Relaxed structures: BiVS4

Biaxial strain was applied to BiVS4 in the (100) plane. Positive strain is tensile. Indices refer to the conventional cell of the ordered crystal (P2/m). The atoms and the rest of the lattice relaxed, so that the only stress is the imposed one.

BiVS4 (P2/m), +1% biaxial strain in the (100) plane, spin-polarized, relaxed in PBE+D3(BJ) (VASP):
{"group": "P2/m", "cell": {"a": 5.217, "b": 3.543, "c": 6.651, "beta": 93.57}, "sites": [["Bi", "1a", 0, 0, 0], ["S", "2m", 0.2558, 0, 0.3721], ["S", "2n", 0.2783, 0.5, 0.7885], ["V", "1f", 0, 0.5, 0.5]]}

BiVS4 (P2/m), +2% biaxial strain in the (100) plane, spin-polarized, relaxed in PBE+D3(BJ) (VASP):
{"group": "P2/m", "cell": {"a": 5.176, "b": 3.578, "c": 6.716, "beta": 93.67}, "sites": [["Bi", "1a", 0, 0, 0], ["S", "2m", 0.2552, 0, 0.373], ["S", "2n", 0.2773, 0.5, 0.7884], ["V", "1f", 0, 0.5, 0.5]]}

BiVS4 (P2/m), +3% biaxial strain in the (100) plane, spin-polarized, relaxed in PBE+D3(BJ) (VASP):
{"group": "P2/m", "cell": {"a": 5.133, "b": 3.613, "c": 6.782, "beta": 93.8}, "sites": [["Bi", "1a", 0, 0, 0], ["S", "2m", 0.2545, 0, 0.3739], ["S", "2n", 0.2765, 0.5, 0.7884], ["V", "1f", 0, 0.5, 0.5]]}

BiVS4 (P2/m), +3% biaxial strain in the (100) plane, other dimensions held, spin-polarized, relaxed in PBE+D3(BJ) (VASP):
{"group": "P2/m", "cell": {"a": 5.258, "b": 3.613, "c": 6.783, "beta": 93.6}, "sites": [["Bi", "1a", 0, 0, 0], ["S", "2m", 0.2503, 0, 0.3733], ["S", "2n", 0.2705, 0.5, 0.7878], ["V", "1f", 0, 0.5, 0.5]]}
